Trigonal Ag2ZnSiSe4 from first principles

Ag2ZnSiSe4 was modelled from Ag2ZnSiO4 (P-3m1; itself made from CuGaO2 by substitution) by replacing O by Se.

PBE+D3(BJ): plane-wave DFT (VASP), gave the structure

Computing times, on virtual CPUs of a shared server
Method | k-points | One run
PBE+D3(BJ) (VASP) | 12×12×2 | 3.8 min on 1 CPU
One run is the wall time to compute the 8-atom cell from scratch, at fixed geometry with those k-points, plus any analysis of its bands, orbitals and charges, which differs between methods.

The cell's proportions changed by 26% as it relaxed. A machine-learned potential finds that this structure, once disturbed, distorts and gains at least 89 meV per atom. The density of states is a broadened average over interpolated bands, and can be 20% or more from the value at the Fermi level itself.

The crystal is trigonal (P-3m1). Its primitive cell in POSCAR format:
Ag2ZnSiSe4
1.0
3.6359 0 0
-1.8179 3.1488 0
0 0 15.5495
Se Si Zn Ag
4 1 1 2
Direct
0.3333 0.6667 0.411
0.6667 0.3333 0.9066
0.3333 0.6667 0.0934
0.6667 0.3333 0.589
0 0 0.5
0 0 0
0.6667 0.3333 0.7493
0.3333 0.6667 0.2507

Formation energy (eV/atom): PBE+D3(BJ) gives −0.075
Volume per atom (Å³): PBE+D3(BJ) gives 22.25
Density of states at E_F (states/eV per atom): PBE+D3(BJ) gives 0.42

It has no band gap in PBE+D3(BJ), and the states at the Fermi level are mainly Se p.